Relaxed structures: NbTiSi4

Biaxial strain was applied to NbTiSi4 in the (001) plane. Positive strain is tensile. Indices refer to the conventional cell of the ordered crystal (C2/m). The atoms and the rest of the lattice relaxed, so that the only stress is the imposed one.

NbTiSi4 (C2/m), relaxed in PBEsol (SIESTA):
{"group": "C2/m", "cell": {"a": 13.629, "b": 3.532, "c": 7.177, "beta": 90.06}, "sites": [["Nb", "4i", 0.1061, 0, 0.6256], ["Si", "4i", 0.0582, 0.5, 0.8775], ["Si", "4i", 0.0606, 0.5, 0.3723], ["Si", "4i", 0.247, 0, 0.3718], ["Si", "4i", 0.2478, 0.5, 0.1225], ["Ti", "4i", 0.1037, 0, 0.1242]]}

NbTiSi4 (C2/m), -0.75% biaxial strain in the (001) plane, relaxed in r2SCAN (VASP):
{"group": "C2/m", "cell": {"a": 13.699, "b": 3.503, "c": 7.208, "beta": 90.07}, "sites": [["Nb", "4i", 0.1065, 0, 0.6253], ["Si", "4i", 0.0564, 0.5, 0.8774], ["Si", "4i", 0.0587, 0.5, 0.3724], ["Si", "4i", 0.247, 0, 0.3719], ["Si", "4i", 0.2483, 0.5, 0.1226], ["Ti", "4i", 0.1045, 0, 0.1245]]}

NbTiSi4 (C2/m), -0.75% biaxial strain in the (001) plane, relaxed in LDA (VASP):
{"group": "C2/m", "cell": {"a": 13.46, "b": 3.473, "c": 7.166, "beta": 90.07}, "sites": [["Nb", "4i", 0.1056, 0, 0.6259], ["Si", "4i", 0.0581, 0.5, 0.8784], ["Si", "4i", 0.0602, 0.5, 0.3715], ["Si", "4i", 0.2465, 0, 0.3716], ["Si", "4i", 0.2481, 0.5, 0.1223], ["Ti", "4i", 0.1037, 0, 0.1241]]}

NbTiSi4 (C2/m), -0.75% biaxial strain in the (001) plane, relaxed in PBEsol (SIESTA):
{"group": "C2/m", "cell": {"a": 13.527, "b": 3.505, "c": 7.216, "beta": 90.06}, "sites": [["Nb", "4i", 0.1058, 0, 0.626], ["Si", "4i", 0.0582, 0.5, 0.8776], ["Si", "4i", 0.0608, 0.5, 0.3722], ["Si", "4i", 0.2464, 0, 0.3717], ["Si", "4i", 0.2481, 0.5, 0.1224], ["Ti", "4i", 0.1032, 0, 0.1237]]}

NbTiSi4 (C2/m), +0.75% biaxial strain in the (001) plane, relaxed in r2SCAN (VASP):
{"group": "C2/m", "cell": {"a": 13.906, "b": 3.556, "c": 7.141, "beta": 90.08}, "sites": [["Nb", "4i", 0.1073, 0, 0.6246], ["Si", "4i", 0.0563, 0.5, 0.8772], ["Si", "4i", 0.0583, 0.5, 0.3727], ["Si", "4i", 0.248, 0, 0.3722], ["Si", "4i", 0.248, 0.5, 0.1229], ["Ti", "4i", 0.1055, 0, 0.1251]]}

NbTiSi4 (C2/m), +0.75% biaxial strain in the (001) plane, relaxed in LDA (VASP):
{"group": "C2/m", "cell": {"a": 13.663, "b": 3.526, "c": 7.095, "beta": 90.07}, "sites": [["Nb", "4i", 0.1062, 0, 0.6251], ["Si", "4i", 0.0582, 0.5, 0.8782], ["Si", "4i", 0.0598, 0.5, 0.3716], ["Si", "4i", 0.2476, 0, 0.3719], ["Si", "4i", 0.2478, 0.5, 0.1225], ["Ti", "4i", 0.1046, 0, 0.1248]]}

NbTiSi4 (C2/m), +0.75% biaxial strain in the (001) plane, relaxed in PBEsol (SIESTA):
{"group": "C2/m", "cell": {"a": 13.732, "b": 3.558, "c": 7.14, "beta": 90.06}, "sites": [["Nb", "4i", 0.1064, 0, 0.6253], ["Si", "4i", 0.0581, 0.5, 0.8774], ["Si", "4i", 0.0605, 0.5, 0.3724], ["Si", "4i", 0.2475, 0, 0.372], ["Si", "4i", 0.2476, 0.5, 0.1226], ["Ti", "4i", 0.1041, 0, 0.1244]]}

NbTiSi4 (C2/m), +1.5% biaxial strain in the (001) plane, relaxed in LDA (VASP):
{"group": "C2/m", "cell": {"a": 13.765, "b": 3.552, "c": 7.06, "beta": 90.07}, "sites": [["Nb", "4i", 0.1065, 0, 0.6248], ["Si", "4i", 0.0582, 0.5, 0.8781], ["Si", "4i", 0.0597, 0.5, 0.3717], ["Si", "4i", 0.2476, 0.5, 0.1226], ["Si", "4i", 0.248, 0, 0.372], ["Ti", "4i", 0.1051, 0, 0.1251]]}

NbTiSi4 (C2/m), +1.5% biaxial strain in the (001) plane, other dimensions held, relaxed in r2SCAN (VASP):
{"group": "C2/m", "cell": {"a": 14.01, "b": 3.582, "c": 7.174, "beta": 90.07}, "sites": [["Nb", "4i", 0.1077, 0, 0.6244], ["Si", "4i", 0.0559, 0.5, 0.8769], ["Si", "4i", 0.0581, 0.5, 0.373], ["Si", "4i", 0.2481, 0.5, 0.123], ["Si", "4i", 0.2482, 0, 0.3724], ["Ti", "4i", 0.1059, 0, 0.1252]]}

NbTiSi4 (C2/m), +1.5% biaxial strain in the (001) plane, other dimensions held, relaxed in LDA (VASP):
{"group": "C2/m", "cell": {"a": 13.765, "b": 3.552, "c": 7.13, "beta": 90.07}, "sites": [["Nb", "4i", 0.1066, 0, 0.6249], ["Si", "4i", 0.0579, 0.5, 0.8779], ["Si", "4i", 0.0596, 0.5, 0.3719], ["Si", "4i", 0.2478, 0, 0.372], ["Si", "4i", 0.2479, 0.5, 0.1226], ["Ti", "4i", 0.105, 0, 0.125]]}

NbTiSi4 (C2/m), +1.5% biaxial strain in the (001) plane, other dimensions held, relaxed in PBEsol (SIESTA):
{"group": "C2/m", "cell": {"a": 13.834, "b": 3.585, "c": 7.177, "beta": 90.06}, "sites": [["Nb", "4i", 0.1068, 0, 0.6251], ["Si", "4i", 0.0578, 0.5, 0.8771], ["Si", "4i", 0.0602, 0.5, 0.3727], ["Si", "4i", 0.2477, 0.5, 0.1227], ["Si", "4i", 0.2477, 0, 0.3721], ["Ti", "4i", 0.1045, 0, 0.1246]]}
